Relaxed structures: PtNiSi

In PtNiSi, every Ni atom was replaced by Co, Pd or Ir. Each began in the structure of PtNiSi, and the atoms and the lattice relaxed within its symmetry.

PtIrSi (F-43m), held on the lattice of PtNiSi, relaxed in PBE (GPAW):
{"group": "F-43m", "cell": {"a": 5.553}, "sites": [["Ir", "4d", 0.25, 0.25, 0.75], ["Pt", "4c", 0.25, 0.25, 0.25], ["Si", "4a", 0, 0, 0]]}
